Relaxed structures: Zn

A uniaxial stress strained pure Zn along [11-20]. Positive strain is tensile. The atoms and the rest of the lattice relaxed, so that the only stress is the imposed one.

Zn (P63/mmc), relaxed in rev-vdW-DF2 (VASP) (doubtful: it relaxed to a cell whose proportions differ from the given one's by over 8%):
{"group": "P6_3/mmc", "cell": {"a": 2.598, "c": 5.225}, "sites": [["Zn", "2c", "1/3", "2/3", 0.25]]}

Zn (P63/mmc), +1.2% uniaxial strain along [11-20], relaxed in PBEsol (our DFT code) (doubtful: the k-mesh, or the interpolation on it, may be too coarse):
{"group": "Cmcm", "cell": {"a": 2.669, "b": 4.558, "c": 4.636}, "sites": [["Zn", "4c", 0, 0.334, 0.75]]}

Zn (P63/mmc), +1.2% uniaxial strain along [11-20], relaxed in rev-vdW-DF2 (VASP):
{"group": "Cmcm", "cell": {"a": 2.629, "b": 4.493, "c": 5.18}, "sites": [["Zn", "4c", 0, 0.3339, 0.75]]}

Zn (P63/mmc), +1.2% uniaxial strain along [11-20], relaxed in r2SCAN (our DFT code) (doubtful: the k-mesh, or the interpolation on it, may be too coarse):
{"group": "Cmcm", "cell": {"a": 2.679, "b": 4.576, "c": 4.665}, "sites": [["Zn", "4c", 0, 0.3336, 0.75]]}

Zn (P63/mmc), +2.4% uniaxial strain along [11-20], relaxed in PBEsol (our DFT code) (doubtful: the k-mesh, or the interpolation on it, may be too coarse):
{"group": "Cmcm", "cell": {"a": 2.701, "b": 4.556, "c": 4.613}, "sites": [["Zn", "4c", 0, 0.3347, 0.75]]}

Zn (P63/mmc), +2.4% uniaxial strain along [11-20], relaxed in rev-vdW-DF2 (VASP):
{"group": "Cmcm", "cell": {"a": 2.66, "b": 4.542, "c": 4.966}, "sites": [["Zn", "4c", 0, 0.3335, 0.75]]}

Zn (P63/mmc), +2.4% uniaxial strain along [11-20], relaxed in r2SCAN (our DFT code) (doubtful: the k-mesh, or the interpolation on it, may be too coarse):
{"group": "Cmcm", "cell": {"a": 2.711, "b": 4.576, "c": 4.635}, "sites": [["Zn", "4c", 0, 0.3343, 0.75]]}

Zn (P63/mmc), +3.6% uniaxial strain along [11-20], relaxed in PBEsol (our DFT code) (doubtful: the k-mesh, or the interpolation on it, may be too coarse):
{"group": "Cmcm", "cell": {"a": 2.732, "b": 4.583, "c": 4.52}, "sites": [["Zn", "4c", 0, 0.3357, 0.75]]}

Zn (P63/mmc), +3.6% uniaxial strain along [11-20], relaxed in r2SCAN (our DFT code) (doubtful: the k-mesh, or the interpolation on it, may be too coarse):
{"group": "Cmcm", "cell": {"a": 2.743, "b": 4.6, "c": 4.55}, "sites": [["Zn", "4c", 0, 0.3352, 0.75]]}

Zn (P63/mmc), +3.6% uniaxial strain along [11-20], other dimensions held, relaxed in PBEsol (our DFT code) (doubtful: the k-mesh, or the interpolation on it, may be too coarse):
{"group": "Cmcm", "cell": {"a": 2.732, "b": 4.568, "c": 4.652}, "sites": [["Zn", "4c", 0, 0.3355, 0.75]]}

Zn (P63/mmc), +3.6% uniaxial strain along [11-20], other dimensions held, relaxed in rev-vdW-DF2 (VASP):
{"group": "Cmcm", "cell": {"a": 2.691, "b": 4.499, "c": 5.227}, "sites": [["Zn", "4c", 0, 0.3352, 0.75]]}

Zn (P63/mmc), +3.6% uniaxial strain along [11-20], other dimensions held, relaxed in r2SCAN (our DFT code) (doubtful: the k-mesh, or the interpolation on it, may be too coarse):
{"group": "Cmcm", "cell": {"a": 2.743, "b": 4.585, "c": 4.68}, "sites": [["Zn", "4c", 0, 0.3351, 0.75]]}
